Crystal record: CuAg2Al (I4/mmm)

CuAg2Al was modelled from AuAg2In (Immm) by replacing Au by Cu, then replacing In by Al.

The geometry is from r2SCAN (our DFT code, 500 eV cutoff) under symmetry constraints. Single-point runs followed with RPA@r2SCAN (VASP). Values from the hybrid HSE06 (our DFT code) and PBEsol (our DFT code) follow a separate relaxation.

Computing times, on virtual CPUs of a shared AMD EPYC server
Method | k-points | One run
r2SCAN (our DFT code) | 12×12×12 | 47 s on 1 CPU
PBEsol (our DFT code) | 12×12×12 | 26 s on 1 CPU
r2SCAN (our DFT code, second run) | 12×12×12 | 23 s on 1 CPU
TM (VASP) | 12×12×12 | not given
HSE06 (our DFT code) | 10×10×10 | 34 s on 6 CPUs
RPA@r2SCAN (VASP) | n/a | not given
One run is the wall time to compute the 4-atom cell from scratch, at fixed geometry with those k-points, plus any analysis of its bands, orbitals and charges, which differs between methods. The RPA's time for a cell covers about twenty starts of its program, on the primitive cell and several k-meshes, which count as one run.

The RPA's numerical error is about 5 meV per atom in a crystal with a clear gap and 15 in one without, or at times three times that, so it doesn't resolve smaller differences. The Fermi velocity is from interpolated bands, which at times puts it 10 to 20% too low. HSE06 tends to make a metal's bands too wide and its moments too large, so a GGA is often nearer to measurement. The density of states is a broadened average over interpolated bands, and can be 20% or more from the value at the Fermi level itself.

data_CuAg2Al
_symmetry_space_group_name_H-M 'I4/mmm'
_symmetry_Int_Tables_number 139
_cell_length_a 3.956
_cell_length_b 3.956
_cell_length_c 7.734
_cell_angle_alpha 90
_cell_angle_beta 90
_cell_angle_gamma 90
loop_
_atom_site_label
_atom_site_fract_x
_atom_site_fract_y
_atom_site_fract_z
Ag1 0 0.5 0.25
Al1 0 0 0.5
Cu1 0 0 0

At 0 K, r2SCAN finds no imaginary vibration at the zone centre.

Property | r2SCAN | HSE06 | PBEsol | RPA@r2SCAN
Formation energy (eV/atom) | −0.016 | −0.054 | −0.071 | −0.038
Volume per atom (Å³) | 15.13 | 15.46 | 14.83 | n/a
Bulk modulus (GPa) | n/a | 106 | 128 | n/a
Density of states at E_F (states/eV per atom) | 0.27 | 0.23 | 0.29 | n/a
Shear modulus (GPa) | n/a | 27 | 36 | n/a
Debye temperature from elasticity (K) | n/a | 243 | 279 | n/a
Highest phonon at Γ (cm⁻¹) | 250 | 239 | 254 | n/a
Mean Fermi velocity (10⁵ m/s) | 12.8 | 15.0 | 12.0 | n/a

It has no band gap in r2SCAN. It has none in HSE06 either.